Relaxed structures: TiVO4

Films of TiVO4 with (100) faces were cut to different thicknesses. Each has the bulk's composition, and bare surfaces. Indices refer to the conventional cell of the ordered crystal (Cmmm). On the tetragonal axes of the simpler crystal in which Ti and V aren't told apart, (100) is of the type {110}. The in-plane lattice was held at the bulk's, and all atoms relaxed.

The (100) surface of TiVO4 (Cmmm), 6.4 Å film, spin-polarized, relaxed in LDA:
12
Lattice="2.849 0 0 0 6.4359 0 0 0 18.7453" pbc="T T F"
O 0 0 6.376
Ti 1.424 0 7.447
O 1.424 2.011 7.655
O 1.424 4.425 7.655
V 0 3.218 8.073
O 0 0 8.962
O 0 3.218 9.784
V 0 0 10.672
O 1.424 1.207 11.09
O 1.424 5.229 11.09
Ti 1.424 3.218 11.298
O 0 3.218 12.369

The (100) surface of TiVO4 (Cmmm), 9.6 Å film, spin-polarized, relaxed in LDA:
18
Lattice="2.849 0 0 0 6.4359 0 0 0 21.933" pbc="T T F"
O 0 0 6.556
Ti 1.424 0 7.644
O 1.424 2.029 7.577
O 1.424 4.407 7.577
V 0 3.218 7.898
O 0 0 9.115
O 0 3.218 9.648
V 0 0 10.966
O 1.424 1.292 10.966
Ti 1.424 3.218 10.966
O 1.424 5.144 10.966
O 0 3.218 12.285
O 0 0 12.818
V 0 3.218 14.035
Ti 1.424 0 14.289
O 1.424 2.029 14.355
O 1.424 4.407 14.355
O 0 0 15.377

The (100) surface of TiVO4 (Cmmm), 12.8 Å film, spin-polarized, relaxed in LDA:
24
Lattice="2.849 0 0 0 6.4359 0 0 0 25.1206" pbc="T T F"
O 0 0 6.365
Ti 1.424 0 7.442
O 1.424 2.022 7.577
O 1.424 4.413 7.577
V 0 3.218 7.973
O 0 0 8.933
O 0 3.218 9.695
V 0 0 10.687
O 1.424 1.259 10.92
O 1.424 5.177 10.92
Ti 1.424 3.218 11.138
O 0 3.218 12.294
O 0 0 12.826
Ti 1.424 0 13.983
O 1.424 1.959 14.2
O 1.424 4.477 14.2
V 0 3.218 14.434
O 0 0 15.426
O 0 3.218 16.188
V 0 0 17.147
O 1.424 1.196 17.543
O 1.424 5.24 17.543
Ti 1.424 3.218 17.678
O 0 3.218 18.756
